Relaxed structures: Ge2VSbTe5

In Ge2VSbTe5, every V atom was replaced by Nb, Ta or Bi. Each began in the structure of Ge2VSbTe5, and the atoms and the lattice relaxed within its symmetry.

Ge2BiSbTe5 (P3m1), held on the lattice of Ge2VSbTe5, relaxed in rev-vdW-DF2 (VASP):
{"group": "P3m1", "cell": {"a": 4.16, "c": 16.667}, "sites": [["Bi", "1a", 0, 0, 0.3212], ["Ge", "1b", "1/3", "2/3", 0.8978], ["Ge", "1c", "2/3", "1/3", 0.0975], ["Sb", "1a", 0, 0, 0.6813], ["Te", "1a", 0, 0, 0.9982], ["Te", "1b", "1/3", "2/3", 0.1959], ["Te", "1b", "1/3", "2/3", 0.5768], ["Te", "1c", "2/3", "1/3", 0.4311], ["Te", "1c", "2/3", "1/3", 0.8002]]}
